Mg2FeCuSb2 (Pnma)

The starting structure is that of MgCuAs (Pnma), with the Cu on one of its sites replaced by Fe, and As replaced by Sb.

VASP relaxed the atoms and the lattice in PBE, with PBE PAW potentials (Mg, Fe_pv, Cu, Sb), a 520 eV cutoff, Gaussian smearing of 0.1 eV and 2×6×4 k-points along the computed cell's own vectors. The spins are collinear and spin–orbit coupling is left out, so no moment has an orbital part. An atom's moment is the part within a sphere round it, so the atoms' moments needn't add up to the cell's. In a test, such moments on V to Ni lay typically 0.2 to 0.4 μB from measured ordered moments. In a test, a search of spin orders like the one below ended with antiparallel spins for three in four known antiferromagnets, and with parallel ones for seven in eight ferromagnets.

Computing times, on virtual CPUs of a shared server
Method | k-points | Work | Runs | Total CPU time
PBE (VASP) | 2×6×4 | 1 cell of 24 atoms, relaxed | 9 | 10 h
A total includes any relaxation, mostly from another method's geometry, and further runs for band edges, spin states, other properties or references, whose cells and meshes can differ.

The PBE formation energy is against the pure elements, each relaxed by the same method, and has no fitted corrections. In a test on known compounds, such values lay typically 0.05 eV per atom from measured enthalpies, and over 0.18 in one case of ten. It doesn't show whether the crystal is stable against other compounds.

The crystal is orthorhombic (Pnma). Its 24-atom cell in POSCAR format:
Mg2FeCuSb2
1.0
14.5852 0 0
0 4.2848 0
0 0 7.5062
Mg Fe Cu Sb
8 4 4 8
Direct
0.132 0.25 0.3683
0.3752 0.25 0.4382
0.1248 0.75 0.9382
0.368 0.75 0.8683
0.6248 0.75 0.5618
0.868 0.75 0.6317
0.8752 0.25 0.0618
0.632 0.25 0.1317
0.1829 0.25 0.7276
0.6829 0.25 0.7724
0.8171 0.75 0.2724
0.3171 0.75 0.2276
0.4385 0.25 0.0799
0.0615 0.75 0.5799
0.9385 0.25 0.4201
0.5615 0.75 0.9201
0.5017 0.25 0.7353
0.4983 0.75 0.2647
0.9983 0.75 0.2353
0.2539 0.25 0.0553
0.2461 0.75 0.5553
0.7539 0.25 0.4447
0.0017 0.25 0.7647
0.7461 0.75 0.9447

Spin moments in μB, in the same order of atoms:
PBE: −0.01 0.02 −0.02 0.01 −0.02 0.01 0.02 −0.01 2.15 2.15 −2.15 −2.15 −0.01 0.01 −0.01 0.01 0.01 −0.01 −0.01 −0.01 0.01 −0.01 0.01 0.01

Property | Method and value
Net spin moment of the 24-atom cell | PBE gives 0.00 μB
Formation energy | PBE gives −0.112 eV/atom
Volume | PBE gives 19.55 Å³ per atom

In PBE the state given has antiparallel spins that cancel, and no gap or one of under 0.1 eV. Its spins started with sizes of 3 μB on Fe. The crystal was first relaxed from a start with parallel spins, and two other patterns of signs were then tried at that geometry. The lower lay 8 meV per atom of Fe below the first state, so it was relaxed in its turn and is the one given. The first had parallel spins, with a net moment of 8.93 μB for this cell. So small a difference leaves the true order open. The relaxation kept the symmetry of the atoms and their starting spins. Any distortions of under 0.02 Å were then averaged out.